Relaxed structures: InGaO3

A uniaxial stress strained InGaO3 along [1-100]. Positive strain is tensile. The atoms and the rest of the lattice relaxed, so that the only stress is the imposed one.

InGaO3 (R-3), -0.5% uniaxial strain along [1-100], relaxed in PBEsol (VASP):
{"group": "P-1", "cell": {"a": 5.225, "b": 5.226, "c": 5.594, "alpha": 117.84, "beta": 90.18, "gamma": 119.64}, "sites": [["Ga", "2i", 0.1493, 0.298, 0.4479], ["In", "2i", 0.3614, 0.7242, 0.0863], ["O", "2i", 0.0411, 0.4856, 0.2644], ["O", "2i", 0.221, 0.1797, 0.7351], ["O", "2i", 0.4448, 0.2238, 0.2645]]}

InGaO3 (R-3), +0.5% uniaxial strain along [1-100], relaxed in PBEsol (VASP):
{"group": "P-1", "cell": {"a": 5.23, "b": 5.259, "c": 5.586, "alpha": 62.03, "beta": 62.19, "gamma": 60.18}, "sites": [["Ga", "2i", 0.1485, 0.1497, 0.5527], ["In", "2i", 0.3622, 0.3616, 0.9132], ["O", "2i", 0.0413, 0.7787, 0.7354], ["O", "2i", 0.2211, 0.5551, 0.2647], ["O", "2i", 0.4448, 0.0408, 0.7357]]}

InGaO3 (R-3), +1% uniaxial strain along [1-100], relaxed in PBEsol (VASP):
{"group": "P-1", "cell": {"a": 5.219, "b": 5.276, "c": 5.579, "alpha": 61.99, "beta": 62.31, "gamma": 60.35}, "sites": [["Ga", "2i", 0.1478, 0.1502, 0.5531], ["In", "2i", 0.3622, 0.361, 0.913], ["O", "2i", 0.0417, 0.7785, 0.7353], ["O", "2i", 0.2211, 0.555, 0.2649], ["O", "2i", 0.4448, 0.0407, 0.736]]}

InGaO3 (R-3), +1% uniaxial strain along [1-100], other dimensions held, relaxed in PBEsol (VASP):
{"group": "P-1", "cell": {"a": 5.242, "b": 5.282, "c": 5.599, "alpha": 62.01, "beta": 62.09, "gamma": 60.25}, "sites": [["Ga", "2i", 0.149, 0.1497, 0.5529], ["In", "2i", 0.3633, 0.3614, 0.9132], ["O", "2i", 0.041, 0.4451, 0.7353], ["O", "2i", 0.2214, 0.9591, 0.2642], ["O", "2i", 0.4448, 0.7783, 0.7351]]}
